Relaxed structures: InBP2

One point defect at a time was put into InBP2: B-on-P antisite (3-fold site); In vacancy; P interstitial. The perfect cell has 28 atoms. Its lattice was held, and the atoms relaxed.

InBP2 (R3m), relaxed in LDA (VASP):
{"group": "R3m", "cell": {"a": 3.605, "c": 18.683}, "sites": [["B", "3a", 0, 0, 0.4975], ["In", "3a", 0, 0, 0.9957], ["P", "3a", 0, 0, 0.3946], ["P", "3a", 0, 0, 0.8621]]}

A neutral B-on-P antisite (3-fold site) in InBP2 (R3m), 28-atom cell, relaxed in LDA (VASP):
{"group": "R3", "cell": {"a": 9.537, "c": 18.683}, "sites": [["B", "3a", 0, 0, 0.1405], ["B", "3a", 0, 0, 0.785], ["B", "9b", 0.049, 0.8133, 0.4517], ["B", "9b", 0.1634, 0.4547, 0.7852], ["In", "3a", 0, 0, 0.2615], ["In", "9b", 0.0479, 0.8071, 0.9478], ["In", "9b", 0.1432, 0.4233, 0.2827], ["P", "3a", 0, 0, 0.6817], ["P", "9b", 0.0425, 0.8207, 0.3481], ["P", "9b", 0.0469, 0.8052, 0.8141], ["P", "9b", 0.144, 0.4249, 0.1488], ["P", "9b", 0.1444, 0.4296, 0.6821]]}

A neutral In vacancy in InBP2 (R3m), 28-atom cell, relaxed in LDA (VASP):
{"group": "R3", "cell": {"a": 9.537, "c": 18.683}, "sites": [["B", "3a", 0, 0, 0.4955], ["B", "9b", 0.0444, 0.8161, 0.1641], ["B", "9b", 0.1509, 0.437, 0.4964], ["In", "9b", 0.0574, 0.8029, 0.662], ["In", "9b", 0.148, 0.4055, 0.9991], ["P", "3a", 0, 0, 0.3913], ["P", "3a", 0, 0, 0.8679], ["P", "9b", 0.0276, 0.8594, 0.0619], ["P", "9b", 0.0448, 0.8039, 0.5258], ["P", "9b", 0.1424, 0.4253, 0.8647], ["P", "9b", 0.1447, 0.4222, 0.3925]]}

A neutral P interstitial in InBP2 (R3m), 28-atom cell, relaxed in LDA (VASP):
29
Lattice="3.6047 4.1624 6.2275 -1.8024 5.203 -6.2275 -5.4071 1.0406 6.2275" pbc="T T T"
P -4.132 5.162 -2.201
In 0.032 6.216 -0.259
In -2.127 2.885 -0.215
In -3.42 6.515 0.229
P -1.738 4.978 0.99
P -5.276 5.15 1.016
P -0.162 8.282 1.017
P -0.117 2.056 1.055
P -2.812 1.531 2.608
B 0.323 2.329 2.937
B -1.885 5.074 2.914
B -5.497 5.31 2.928
B 1.742 5.271 2.942
B -0.065 7.854 2.899
B -3.597 8.413 2.999
B -4.285 2.411 3.255
P 0.043 4.293 3.502
P -1.865 7.023 3.527
P 1.768 7.219 3.495
P -5.324 7.406 3.464
P -3.871 4.277 3.557
P -1.199 1.876 4.002
In 0.056 4.564 6.045
In -3.782 4.262 6.062
In -1.385 7.117 6.101
In -3.603 10.281 6.165
P -3.446 6.392 7.237
P -1.783 3.52 7.333
P -2.071 5.299 9.904
